Relaxed structures: ZnS

Biaxial strain was applied to ZnS in the (0001) plane. Positive strain is tensile. The atoms and the rest of the lattice relaxed, so that the only stress is the imposed one.

ZnS (P63mc), +1% biaxial strain in the (0001) plane, relaxed in PBEsol (Quantum ESPRESSO):
{"group": "P6_3mc", "cell": {"a": 3.816, "c": 6.163}, "sites": [["S", "2b", "1/3", "2/3", 0.3761], ["Zn", "2b", "1/3", "2/3", 0.9989]]}

ZnS (P63mc), +2% biaxial strain in the (0001) plane, relaxed in LDA (VASP):
{"group": "P6_3mc", "cell": {"a": 3.819, "c": 6.076}, "sites": [["S", "2b", "1/3", "2/3", 0.3775], ["Zn", "2b", "1/3", "2/3", 0.9975]]}

ZnS (P63mc), +3% biaxial strain in the (0001) plane, relaxed in LDA (VASP):
{"group": "P6_3mc", "cell": {"a": 3.856, "c": 6.041}, "sites": [["S", "2b", "1/3", "2/3", 0.3789], ["Zn", "2b", "1/3", "2/3", 0.9961]]}

ZnS (P63mc), +3% biaxial strain in the (0001) plane, other dimensions held, relaxed in LDA (VASP):
{"group": "P6_3mc", "cell": {"a": 3.856, "c": 6.152}, "sites": [["S", "2b", "1/3", "2/3", 0.3771], ["Zn", "2b", "1/3", "2/3", 0.9979]]}
